Computed properties of La2CdZnBi2O2 (P-4m2)

La2CdZnBi2O2 was derived from La2CdZnAs2O2 (P-4m2) by replacing As by Bi.

How was it computed?
PBEsol: plane-wave DFT (VASP), gave the structure
HSE06: hybrid DFT (VASP), relaxed for itself
MACE-MPA-0: machine-learned potential, relaxed for itself

Computing times, on virtual CPUs of a shared Intel Xeon server
Method | k-points | One run
PBEsol (VASP) | 7×7×3 | 2.8 min on 1 CPU
sX-LDA (VASP) | 4×4×2 | 7.7 min on 12 CPUs
HSE06 (VASP) | 4×4×2 | 8.2 min on 16 CPUs
MACE-MPA-0 | n/a | under 1 s on 1 CPU
One run is the wall time to compute the 8-atom cell from scratch, at fixed geometry with those k-points, plus any analysis of its bands, orbitals and charges, which differs between methods. Semilocal runs correct the energies, forces and stresses of HSE06 (VASP) for a coarse k-mesh, and a single run's time leaves them out.

A machine-learned potential finds that this structure, once disturbed, distorts and gains at least 5 meV per atom. Spin-orbit coupling is left out of the properties listed below, though the crystal holds Bi. The HSE06 k-mesh is coarse, which can put its gap about 0.05 eV off.

What does the calculation predict?
Method | Band gap (eV) | Formation energy (eV/atom) | Volume per atom (Å³) | Bulk modulus (GPa)
PBEsol | 0.29 | −1.677 | 22.33 | 61
HSE06 | 0.81 | −1.778 | 23.19 | n/a
MACE-MPA-0 | n/a | −1.702 | 23.39 | 45

The PBEsol gap is so narrow that the bands may be crossed or inverted. PBEsol+D3(BJ) in the program GPAW has no result, as it didn't converge within the allowed steps.

What is known of its stability?
At 0 K, PBEsol finds no imaginary vibration at the zone centre, though BEEF-vdW in the program VASP finds almost no stiffness against one strain.

Where are the atoms?
The crystal is tetragonal (P-4m2). Its primitive cell in JSON:
{"lattice_angstrom": [[4.289, 0.0, 0.0], [0.0, 4.289, 0.0], [0.0, 0.0, 9.7121]], "species": ["O", "O", "Zn", "Bi", "Bi", "Cd", "La", "La"], "fractional": [[0.5, 0.5, 0.5], [0.0, 0.0, 0.5], [0.5, 0.5, 0.0], [0.0, 0.5, 0.8024], [0.5, 0.0, 0.1976], [0.0, 0.0, 0.0], [0.0, 0.5, 0.3864], [0.5, 0.0, 0.6136]]}